Crystal record: Mo3S2SeTe3 (Cm)

The starting structure is that of MoS2 (R3m), with 1/2 of the S replaced by Te and 1/6 of the S replaced by Se in one ordered arrangement.

Method
Structure relaxed by r2SCAN+D3(BJ) in our DFT code. Also run on that structure: the hybrid HSE06+D3(BJ) (VASP). Relaxed separately: rVV10 (our DFT code).

Computing times, on virtual CPUs of a shared AMD EPYC server
Method | k-points | One run
r2SCAN+D3(BJ) (our DFT code) | 7×7×7 | 2.3 min on 2 CPUs
rVV10 (our DFT code) | 7×7×7 | 2.6 min on 1 CPU
r2SCAN+rVV10 (VASP) | 7×7×7 | not given
SCAN+rVV10 (VASP) | 7×7×7 | not given
B3PW91 (VASP) | 4×4×4 | not given
HSE06+D3(BJ) (VASP) | 4×4×4 | not given
One run is the wall time to compute the 9-atom cell from scratch, at fixed geometry with those k-points, plus any analysis of its bands, orbitals and charges, which differs between methods.

Spin-orbit coupling is left out of the properties listed below, though the crystal holds Te. The formation energy's elemental references include the S8 molecule.

Structure
The crystal is monoclinic (Cm). Its primitive cell in POSCAR format:
Mo3S2SeTe3
1.0
0 -3.3755 0
-6.7657 1.6878 0.36
-0.7396 1.6878 -8.6566
S Se Mo Te
2 1 3 3
Direct
0.9983 0.7767 0.2198
0.3422 0.7806 0.9039
0.8822 0.2139 0.5506
0.0006 0.0006 0.0007
0.6574 0.986 0.3287
0.3264 0.9811 0.6717
0.2475 0.2736 0.2214
0.6328 0.7042 0.5614
0.5766 0.2774 0.8758

Stability
At 0 K, r2SCAN+D3(BJ) finds no imaginary vibration at the zone centre.

Properties
Property | r2SCAN+D3(BJ) | HSE06+D3(BJ) | rVV10
Band gap (eV) | 0.79 | 1.16 | 0.62
Formation energy (eV/atom) | −0.607 | n/a | −0.492
Volume per atom (Å³) | 22.07 | n/a | 22.93
Bulk modulus (GPa) | n/a | n/a | 47

In r2SCAN+D3(BJ) the gap is indirect; the valence edge is mainly Mo d. The hybrid B3PW91 in the program VASP disagrees on the band gap, giving 1.60 eV. The machine-learned potential PET-OMAD-S+D3(BJ) disagrees on the bulk modulus, giving 73 GPa.